Relaxed structures: Mo2S3Se

The amount of Sb in Mo2S3Se was varied, by putting it in place of one Mo atom (next to 3 S and 3 Se) in cells of 24 and 12 atoms. In each cell the atoms and the lattice relaxed.

Sb substituting for Mo (next to 3 S and 3 Se) in Mo2S3Se (Pmn21), 12.5% Sb, spin-polarized, relaxed in PBE+D3(BJ) (VASP):
24
Lattice="-3.247 0.0019 -5.6256 3.247 0.0019 -5.6256 0 -12.1836 0.0042" pbc="T T T"
Mo -0.001 -6.088 -9.375
Se -0.095 -10.413 -9.315
S -0.096 -1.568 -9.309
Mo -0.02 -12.177 -7.502
S 0 -7.622 -7.496
S 0 -4.554 -7.505
S -1.624 -10.607 -6.665
Se -1.624 -1.783 -6.679
S 1.624 -10.7 -6.554
Mo -1.624 -6.085 -6.564
Mo 1.624 -6.083 -6.563
Se 1.624 -1.681 -6.562
S -1.624 -7.618 -4.692
S 1.624 -7.619 -4.694
S -1.624 -4.554 -4.683
S 1.624 -4.551 -4.682
Sb -1.624 -0.021 -4.707
Mo 1.624 0 -4.669
Se 0.095 -10.414 -3.689
Mo 0.001 -6.09 -3.75
S 0.096 -1.57 -3.683
Mo 0.02 -12.179 -1.876
S 0 -7.624 -1.871
S 0 -4.556 -1.879

Sb substituting for Mo (next to 3 S and 3 Se) in Mo2S3Se (Pmn21), 25% Sb, relaxed in PBE+D3(BJ) (VASP):
12
Lattice="-3.22 0 0 0 0.0153 -5.8103 0 -12.3003 0.0325" pbc="T T T"
S -1.61 -7.642 -4.925
S -1.61 -4.602 -4.91
Sb -1.61 -0.051 -4.702
Mo 0 -6.128 -3.937
Se 0 -10.395 -3.635
S 0 -1.7 -3.641
S 0 -7.656 -2.009
S 0 -4.613 -2.008
Mo 0 -12.281 -1.868
S -1.61 -10.783 -0.968
Mo -1.61 -6.134 -1.03
Se -1.61 -1.727 -1.033
